Relaxed structures: Cs2PtF6

In Cs2PtF6, one Pt atom in 4 was replaced by Cu or Ag. All runs used one cell of 36 atoms, in which the atoms and the lattice relaxed.

Cu substituting for Pt in Cs2PtF6 (Fm-3m), 1 in 4, spin-polarized, relaxed in r2SCAN (VASP):
{"group": "Pm-3m", "cell": {"a": 8.988}, "sites": [["Cs", "8g", 0.2574, 0.2574, 0.2574], ["Cu", "1b", 0.5, 0.5, 0.5], ["F", "6e", 0, 0, 0.2836], ["F", "6f", 0.2914, 0.5, 0.5], ["F", "12h", 0, 0.2169, 0.5], ["Pt", "3d", 0, 0, 0.5]]}

Cu substituting for Pt in Cs2PtF6 (Fm-3m), 1 in 4, spin-polarized, relaxed in PBEsol (Quantum ESPRESSO):
{"group": "Pm-3m", "cell": {"a": 8.961}, "sites": [["Cs", "8g", 0.2575, 0.2575, 0.2575], ["Cu", "1b", 0.5, 0.5, 0.5], ["F", "6e", 0, 0, 0.2838], ["F", "6f", 0.2909, 0.5, 0.5], ["F", "12h", 0, 0.2168, 0.5], ["Pt", "3d", 0, 0, 0.5]]}
